Cubic Mo2NiGa from first principles

Mo2NiGa was built from Fe2NiSi (F-43m) by replacing Si by Ga, then replacing Fe by Mo.

How was it computed?
r2SCAN: meta-GGA DFT (our DFT code), gave the structure
HSE06: hybrid DFT (our DFT code), relaxed for itself
PBEsol: plane-wave DFT (our DFT code), relaxed for itself

Computing times, on virtual CPUs of a shared AMD EPYC server
Method | k-points | One run
r2SCAN (our DFT code) | 11×11×11 | 34 s on 1 CPU
r2SCAN (VASP) | 11×11×11 | not given
PBEsol (our DFT code) | 11×11×11 | 22 s on 1 CPU
r2SCAN-L (VASP) | 11×11×11 | not given
r2SCAN+rVV10 (our DFT code) | 11×11×11 | 19 s on 1 CPU
HSE06 (our DFT code) | 9×9×9 | 39 s on 4 CPUs
HSEsol (our DFT code) | 9×9×9 | 31 s on 4 CPUs
RPA@PBEsol (VASP) | n/a | not given
PBEsol+DMFT (w2dynamics) | 18×18×18 | not given
One run is the wall time to compute the 4-atom cell from scratch, at fixed geometry with those k-points, plus any analysis of its bands, orbitals and charges, which differs between methods. The RPA's time for a cell covers about twenty starts of its program, on the primitive cell and several k-meshes, which count as one run. DMFT's k-points and times are for primitive cells, which can have fewer atoms, and one run covers its bands and all the iterations of its loop.

The properties listed below are for a state with no moment on Ni. HSE06 tends to make a metal's bands too wide and its moments too large, so a GGA is often nearer to measurement. The density of states is a broadened average over interpolated bands, and can be 20% or more from the value at the Fermi level itself. A review of the runs doubts the density of states from r2SCAN (our DFT code), r2SCAN+rVV10 (our DFT code), HSE06 (our DFT code) and HSEsol (our DFT code), as a missing or small moment may come from starting with too little spin, or none.

Where are the atoms?
data_Mo2NiGa
_symmetry_space_group_name_H-M 'F-43m'
_symmetry_Int_Tables_number 216
_cell_length_a 6.097
_cell_length_b 6.097
_cell_length_c 6.097
_cell_angle_alpha 90
_cell_angle_beta 90
_cell_angle_gamma 90
loop_
_atom_site_label
_atom_site_fract_x
_atom_site_fract_y
_atom_site_fract_z
Ga1 0.25 0.25 0.75
Mo1 0 0 0
Mo2 0.25 0.25 0.25
Ni1 0 0 0.5

What is known of its stability?
At 0 K, r2SCAN finds no imaginary vibration at the zone centre, though LDA in the program VASP finds almost no stiffness against one strain. In r2SCAN it is unstable against its elements. The RPA's numerical error is about 5 meV per atom in a crystal with a clear gap and 15 in one without (40 in a magnetic metal), or at times three times that, so it doesn't resolve smaller differences. Its formation energies count from magnetic elements whose own energies can be 0.1 to 0.2 eV per atom off. In RPA@PBEsol (VASP), at the r2SCAN geometry and so with some strain energy, this crystal's formation energy from the elements is 0.072 eV/atom.

What does the calculation predict?
Property | Method and value
Formation energy (eV/atom) | r2SCAN gives 0.086, HSE06 gives 0.113, PBEsol gives 0.085
Volume per atom (Å³) | r2SCAN gives 14.16, HSE06 gives 14.09, PBEsol gives 13.94
Density of states at E_F (states/eV per atom) | r2SCAN gives 0.88, HSE06 gives 0.67, PBEsol gives 0.98
Highest phonon at Γ (cm⁻¹) | r2SCAN gives 235, HSE06 gives 241, PBEsol gives 230

It has no band gap in r2SCAN, and the states at the Fermi level are mainly Mo d and Ni d. It has none in HSE06 or HSEsol either. Dynamical mean-field theory (PBEsol+DMFT in w2dynamics; U = 3.2 eV and J = 0.53 eV on Mo d; U = 8.5 eV and J = 0.93 eV on Ni d) describes the paramagnet at 600 K. Such results depend on U and J. The paramagnet is a Fermi liquid. It has a mass enhancement of 1.3 and no large unscreened d moment.